Relaxed structures: Zr2Sn

In Zr2Sn, one Zr atom in 24 (11-fold site) was replaced by Mo or Hf. All runs used one cell of 36 atoms, in which the atoms and the lattice relaxed.

Zr2Sn (P63/mmc), relaxed in BEEF-vdW (VASP):
{"group": "P6_3/mmc", "cell": {"a": 5.08, "c": 5.999}, "sites": [["Sn", "2c", "1/3", "2/3", 0.25], ["Zr", "2a", 0, 0, 0], ["Zr", "2d", "1/3", "2/3", 0.75]]}

Mo substituting for Zr (11-fold site) in Zr2Sn (P63/mmc), 1 in 24, relaxed in r2SCAN (our DFT code):
{"group": "P31m", "cell": {"a": 8.727, "c": 11.94}, "sites": [["Mo", "1a", 0, 0, 0.8566], ["Sn", "1a", 0, 0, 0.1118], ["Sn", "1a", 0, 0, 0.6217], ["Sn", "2b", "1/3", "2/3", 0.1263], ["Sn", "2b", "1/3", "2/3", 0.6268], ["Sn", "3c", 0, 0.6665, 0.3777], ["Sn", "3c", 0, 0.6739, 0.8781], ["Zr", "1a", 0, 0, 0.3687], ["Zr", "2b", "1/3", "2/3", 0.3755], ["Zr", "2b", "1/3", "2/3", 0.8767], ["Zr", "3c", 0, 0.3233, 0.7535], ["Zr", "3c", 0, 0.3296, 0.9998], ["Zr", "3c", 0, 0.3315, 0.2494], ["Zr", "3c", 0, 0.3337, 0.5017], ["Zr", "3c", 0, 0.6655, 0.1294], ["Zr", "3c", 0, 0.6664, 0.6283]]}

Mo substituting for Zr (11-fold site) in Zr2Sn (P63/mmc), 1 in 24, relaxed in PBEsol (our DFT code):
{"group": "P31m", "cell": {"a": 8.643, "c": 11.801}, "sites": [["Mo", "1a", 0, 0, 0.8568], ["Sn", "1a", 0, 0, 0.1104], ["Sn", "1a", 0, 0, 0.6208], ["Sn", "2b", "1/3", "2/3", 0.126], ["Sn", "2b", "1/3", "2/3", 0.6266], ["Sn", "3c", 0, 0.6667, 0.3782], ["Sn", "3c", 0, 0.6741, 0.8786], ["Zr", "1a", 0, 0, 0.3669], ["Zr", "2b", "1/3", "2/3", 0.3752], ["Zr", "2b", "1/3", "2/3", 0.8763], ["Zr", "3c", 0, 0.3239, 0.7533], ["Zr", "3c", 0, 0.3301, 0.9997], ["Zr", "3c", 0, 0.3315, 0.2495], ["Zr", "3c", 0, 0.3339, 0.5016], ["Zr", "3c", 0, 0.6654, 0.1301], ["Zr", "3c", 0, 0.6663, 0.6289]]}

Mo substituting for Zr (11-fold site) in Zr2Sn (P63/mmc), 1 in 24, relaxed in BEEF-vdW (VASP):
{"group": "P31m", "cell": {"a": 8.762, "c": 11.993}, "sites": [["Mo", "1a", 0, 0, 0.8566], ["Sn", "1a", 0, 0, 0.1108], ["Sn", "1a", 0, 0, 0.6207], ["Sn", "2b", "1/3", "2/3", 0.126], ["Sn", "2b", "1/3", "2/3", 0.6265], ["Sn", "3c", 0, 0.6667, 0.3782], ["Sn", "3c", 0, 0.6738, 0.8786], ["Zr", "1a", 0, 0, 0.3673], ["Zr", "2b", "1/3", "2/3", 0.3751], ["Zr", "2b", "1/3", "2/3", 0.8762], ["Zr", "3c", 0, 0.324, 0.7532], ["Zr", "3c", 0, 0.3304, 0.9999], ["Zr", "3c", 0, 0.3317, 0.2495], ["Zr", "3c", 0, 0.3339, 0.5016], ["Zr", "3c", 0, 0.6655, 0.1301], ["Zr", "3c", 0, 0.6663, 0.6289]]}

Mo substituting for Zr (11-fold site) in Zr2Sn (P63/mmc), 1 in 24, relaxed in HSE06 (our DFT code):
{"group": "P31m", "cell": {"a": 8.692, "c": 11.921}, "sites": [["Mo", "1a", 0, 0, 0.8533], ["Sn", "1a", 0, 0, 0.1108], ["Sn", "1a", 0, 0, 0.6202], ["Sn", "2b", "1/3", "2/3", 0.1266], ["Sn", "2b", "1/3", "2/3", 0.6272], ["Sn", "3c", 0, 0.6666, 0.3776], ["Sn", "3c", 0, 0.6746, 0.8782], ["Zr", "1a", 0, 0, 0.3686], ["Zr", "2b", "1/3", "2/3", 0.3758], ["Zr", "2b", "1/3", "2/3", 0.877], ["Zr", "3c", 0, 0.3222, 0.7538], ["Zr", "3c", 0, 0.3302, 0.0002], ["Zr", "3c", 0, 0.3315, 0.2494], ["Zr", "3c", 0, 0.3341, 0.5017], ["Zr", "3c", 0, 0.6655, 0.1296], ["Zr", "3c", 0, 0.6665, 0.6284]]}

Hf substituting for Zr (11-fold site) in Zr2Sn (P63/mmc), 1 in 24, relaxed in r2SCAN (our DFT code):
{"group": "P-62m", "cell": {"a": 8.762, "c": 11.939}, "sites": [["Hf", "1b", 0, 0, 0.5], ["Sn", "2e", 0, 0, 0.2507], ["Sn", "3f", 0, 0.6666, 0], ["Sn", "3g", 0, 0.6677, 0.5], ["Sn", "4h", "1/3", "2/3", 0.2501], ["Zr", "1a", 0, 0, 0], ["Zr", "2c", "1/3", "2/3", 0], ["Zr", "2d", "1/3", "2/3", 0.5], ["Zr", "6i", 0, 0.332, 0.3754], ["Zr", "6i", 0, 0.3329, 0.125], ["Zr", "6i", 0, 0.6665, 0.2498]]}

Hf substituting for Zr (11-fold site) in Zr2Sn (P63/mmc), 1 in 24, relaxed in PBEsol (our DFT code):
{"group": "P-62m", "cell": {"a": 8.676, "c": 11.805}, "sites": [["Hf", "1b", 0, 0, 0.5], ["Sn", "2e", 0, 0, 0.2505], ["Sn", "3f", 0, 0.6666, 0], ["Sn", "3g", 0, 0.6674, 0.5], ["Sn", "4h", "1/3", "2/3", 0.2501], ["Zr", "1a", 0, 0, 0], ["Zr", "2c", "1/3", "2/3", 0], ["Zr", "2d", "1/3", "2/3", 0.5], ["Zr", "6i", 0, 0.3321, 0.3753], ["Zr", "6i", 0, 0.3329, 0.125], ["Zr", "6i", 0, 0.6664, 0.2498]]}

Hf substituting for Zr (11-fold site) in Zr2Sn (P63/mmc), 1 in 24, relaxed in BEEF-vdW (VASP):
{"group": "P-62m", "cell": {"a": 8.794, "c": 11.995}, "sites": [["Hf", "1b", 0, 0, 0.5], ["Sn", "2e", 0, 0, 0.2505], ["Sn", "3f", 0, 0.6666, 0], ["Sn", "3g", 0, 0.6675, 0.5], ["Sn", "4h", "1/3", "2/3", 0.2501], ["Zr", "1a", 0, 0, 0], ["Zr", "2c", "1/3", "2/3", 0], ["Zr", "2d", "1/3", "2/3", 0.5], ["Zr", "6i", 0, 0.332, 0.3753], ["Zr", "6i", 0, 0.3329, 0.125], ["Zr", "6i", 0, 0.6664, 0.2498]]}

Hf substituting for Zr (11-fold site) in Zr2Sn (P63/mmc), 1 in 24, relaxed in HSE06 (our DFT code):
{"group": "P-62m", "cell": {"a": 8.73, "c": 11.914}, "sites": [["Hf", "1b", 0, 0, 0.5], ["Sn", "2e", 0, 0, 0.2503], ["Sn", "3f", 0, 0.6666, 0], ["Sn", "3g", 0, 0.6672, 0.5], ["Sn", "4h", "1/3", "2/3", 0.2501], ["Zr", "1a", 0, 0, 0], ["Zr", "2c", "1/3", "2/3", 0], ["Zr", "2d", "1/3", "2/3", 0.5], ["Zr", "6i", 0, 0.3322, 0.3753], ["Zr", "6i", 0, 0.333, 0.125], ["Zr", "6i", 0, 0.6665, 0.2498]]}
